Crystal record: Mg2SnSiN4 (P21)

This crystal was derived from Mg2GeSiN4 (P21; itself made from MgSiN2 by substitution) by replacing Ge by Sn.

Structure relaxed by PBE in the program VASP. Also run on that structure: the hybrid HSE06@PBE (GPAW). Relaxed separately: the machine-learned potential MACE-MPA-0.

Computing times, on virtual CPUs of a shared server
Method | k-points | One run
PBE (VASP) | 5×5×4 | not given
HSE06@PBE (GPAW) | 3×3×2 | 4.5 min on 4 CPUs
MACE-MPA-0 | n/a | 1.1 s on 1 CPU
One run is the wall time to compute the 16-atom cell from scratch, at fixed geometry with those k-points, plus any analysis of its bands, orbitals and charges, which differs between methods.

The HSE06@PBE k-mesh misses a band edge, which was reached by a step of 0.09 eV along the PBE bands.

{"space_group": "P21 (No. 4)", "abc_angstrom": [5.669, 5.186, 6.758], "angles": [90, 90.38, 90], "sites": [["N", "2a", 0.4386, 0.0995, 0.1576], ["N", "2a", 0.1265, 0.6061, 0.6197], ["N", "2a", 0.4423, 0.1645, 0.5891], ["N", "2a", 0.0687, 0.6039, 0.127], ["Mg", "2a", 0.4254, 0.5121, 0.1339], ["Mg", "2a", 0.0978, 0.0099, 0.6145], ["Si", "2a", 0.5762, 0.0071, 0.3853], ["Sn", "2a", 0.0797, 0.0048, 0.1399]]}

Method | Band gap (eV) | Formation energy (eV/atom) | Volume per atom (Å³) | Bulk modulus (GPa)
PBE | 2.17 | −0.741 | 12.42 | n/a
HSE06@PBE | 3.41 | n/a | n/a | n/a
MACE-MPA-0 | n/a | −0.796 | 12.55 | 137

In PBE the gap is indirect; the valence edge is mainly N p; the conduction edge is mainly N s, N p and Sn s.

At 0 K, MACE-MPA-0 finds no imaginary vibration in a supercell of 32 atoms.